Relaxed structures: Ti4AlSnC2

One point defect at a time was put into Ti4AlSnC2: Al vacancy; Ti-on-Sn antisite. The perfect cell has 32 atoms. Its lattice was held, and the atoms relaxed.

Ti4AlSnC2 (P-6m2), relaxed in r2SCAN:
{"group": "P-6m2", "cell": {"a": 3.111, "c": 13.714}, "sites": [["Al", "1a", 0, 0, 0], ["C", "2i", "2/3", "1/3", 0.2472], ["Sn", "1d", "1/3", "2/3", 0.5], ["Ti", "2g", 0, 0, 0.329], ["Ti", "2h", "1/3", "2/3", 0.1644]]}

A neutral Al vacancy in Ti4AlSnC2 (P-6m2), 32-atom cell, relaxed in r2SCAN:
{"group": "P-6m2", "cell": {"a": 6.222, "c": 13.714}, "sites": [["Al", "3j", 0.0097, 0.5049, 0], ["C", "2h", "1/3", "2/3", 0.2468], ["C", "6n", 0.3332, 0.1666, 0.2446], ["Sn", "1f", "2/3", "1/3", 0.5], ["Sn", "3k", 0.1662, 0.3325, 0.5], ["Ti", "2g", 0, 0, 0.327], ["Ti", "2i", "2/3", "1/3", 0.1626], ["Ti", "6n", 0.1697, 0.3393, 0.1642], ["Ti", "6n", 0.5008, 0.0016, 0.3279]]}

A neutral Al vacancy in Ti4AlSnC2 (P-6m2), 32-atom cell, relaxed in PBEsol:
{"group": "P-6m2", "cell": {"a": 6.18, "c": 13.624}, "sites": [["Al", "3j", 0.003, 0.5015, 0], ["C", "2h", "1/3", "2/3", 0.2463], ["C", "6n", 0.3331, 0.1665, 0.2449], ["Sn", "1f", "2/3", "1/3", 0.5], ["Sn", "3k", 0.1663, 0.3327, 0.5], ["Ti", "2g", 0, 0, 0.3275], ["Ti", "2i", "2/3", "1/3", 0.1633], ["Ti", "6n", 0.1687, 0.3374, 0.1641], ["Ti", "6n", 0.5005, 0.001, 0.328]]}

A neutral Ti-on-Sn antisite in Ti4AlSnC2 (P-6m2), 32-atom cell, relaxed in r2SCAN:
{"group": "P-6m2", "cell": {"a": 6.222, "c": 13.714}, "sites": [["Al", "1c", "1/3", "2/3", 0], ["Al", "3j", 0.3353, 0.1677, 0], ["C", "2i", "2/3", "1/3", 0.2467], ["C", "6n", 0.167, 0.3341, 0.245], ["Sn", "3k", 0.5006, 0.0012, 0.5], ["Ti", "1b", 0, 0, 0.5], ["Ti", "2g", 0, 0, 0.1618], ["Ti", "2h", "1/3", "2/3", 0.3288], ["Ti", "6n", 0.3279, 0.164, 0.3276], ["Ti", "6n", 0.5002, 0.0004, 0.1634]]}

A neutral Ti-on-Sn antisite in Ti4AlSnC2 (P-6m2), 32-atom cell, relaxed in PBEsol:
{"group": "P-6m2", "cell": {"a": 6.18, "c": 13.624}, "sites": [["Al", "1c", "1/3", "2/3", 0], ["Al", "3j", 0.3346, 0.1673, 0], ["C", "2i", "2/3", "1/3", 0.2471], ["C", "6n", 0.1669, 0.3337, 0.2454], ["Sn", "3k", 0.5003, 0.0006, 0.5], ["Ti", "1b", 0, 0, 0.5], ["Ti", "2g", 0, 0, 0.1625], ["Ti", "2h", "1/3", "2/3", 0.329], ["Ti", "6n", 0.3287, 0.1644, 0.3281], ["Ti", "6n", 0.5001, 0.0003, 0.164]]}
